Crystal record: Ag2CoSn (Fm-3m)

Ag2CoSn was derived from Cu2NiSn (Fm-3m; itself made from Cu3Sn by substitution) by replacing Cu by Ag, then replacing Ni by Co.

Method
The geometry is from PBEsol (Quantum ESPRESSO, 100 Ry cutoff) under symmetry constraints. Single-point runs followed with all-electron PBE (FLEUR). Values from the machine-learned potential SevenNet-0 and LDA (VASP) follow a separate relaxation.

Computing times, on virtual CPUs of a shared server
Method | k-points | One run
PBEsol (Quantum ESPRESSO) | 11×11×11 | 2.9 min on 8 CPUs
LDA (VASP) | 11×11×11 | not given
PBE (FLEUR) | 11×11×11 | not given
SevenNet-0 | n/a | under 1 s on 1 CPU
One run is the wall time to compute the 4-atom cell from scratch, at fixed geometry with those k-points, plus any analysis of its bands, orbitals and charges, which differs between methods.

A machine-learned potential finds that this structure, once disturbed, distorts and gains at least 169 meV per atom. The density of states is a broadened average over interpolated bands, and can be 20% or more from the value at the Fermi level itself. The Fermi velocity is from interpolated bands, which at times puts it 10 to 20% too low. The spins were started parallel, and another order may lie lower.

Structure
Cubic, Fm-3m (No. 225), with a = 6.411 Å
Co 4b (0, 0, 1/2)
Ag 8c (1/4, 1/4, 1/4)
Sn 4a (0, 0, 0)

Properties
Property | Method and value
Formation energy (eV/atom) | PBEsol gives 0.339, SevenNet-0 gives 0.329, LDA gives 0.325
Spin moment per atom (μB) | PBEsol gives 0.36, LDA gives 0.25, PBE gives 0.36
Volume per atom (Å³) | PBEsol gives 16.46, SevenNet-0 gives 17.67, LDA gives 15.75
Density of states at E_F (states/eV per atom) | PBEsol gives 1.21, LDA gives 1.03, PBE gives 1.03
Mean Fermi velocity (10⁵ m/s) | PBEsol gives 2.5, LDA gives 3.1, PBE gives 2.9

It has no band gap in PBEsol, and the states at the Fermi level are mainly Co d.

Stability
At 0 K, SevenNet-0 finds it unstable against strain. In PBEsol it is unstable against its elements.